Relaxed structures: MgLa2O4

A uniaxial stress strained MgLa2O4 along [110]. Positive strain is tensile. Indices refer to the conventional cell of the ordered crystal (I4/mmm). The atoms and the rest of the lattice relaxed, so that the only stress is the imposed one.

MgLa2O4 (I4/mmm), +0.8% uniaxial strain along [110], relaxed in PBE (Quantum ESPRESSO):
{"group": "Fmmm", "cell": {"a": 5.543, "b": 5.597, "c": 12.55}, "sites": [["La", "8i", 0, 0, 0.3629], ["Mg", "4a", 0, 0, 0], ["O", "8e", 0.25, 0.25, 0], ["O", "8i", 0, 0, 0.1785]]}

MgLa2O4 (I4/mmm), +1.6% uniaxial strain along [110], relaxed in PBE (Quantum ESPRESSO):
{"group": "Fmmm", "cell": {"a": 5.533, "b": 5.641, "c": 12.523}, "sites": [["La", "8i", 0, 0, 0.363], ["Mg", "4a", 0, 0, 0], ["O", "8e", 0.25, 0.25, 0], ["O", "8i", 0, 0, 0.1786]]}

MgLa2O4 (I4/mmm), +2.4% uniaxial strain along [110], relaxed in PBE (Quantum ESPRESSO):
{"group": "Fmmm", "cell": {"a": 5.524, "b": 5.685, "c": 12.497}, "sites": [["La", "8i", 0, 0, 0.363], ["Mg", "4a", 0, 0, 0], ["O", "8e", 0.25, 0.25, 0], ["O", "8i", 0, 0, 0.1787]]}

MgLa2O4 (I4/mmm), +2.4% uniaxial strain along [110], other dimensions held, relaxed in PBE (Quantum ESPRESSO):
{"group": "Fmmm", "cell": {"a": 5.552, "b": 5.685, "c": 12.576}, "sites": [["La", "8i", 0, 0, 0.3629], ["Mg", "4a", 0, 0, 0], ["O", "8e", 0.25, 0.25, 0], ["O", "8i", 0, 0, 0.1791]]}
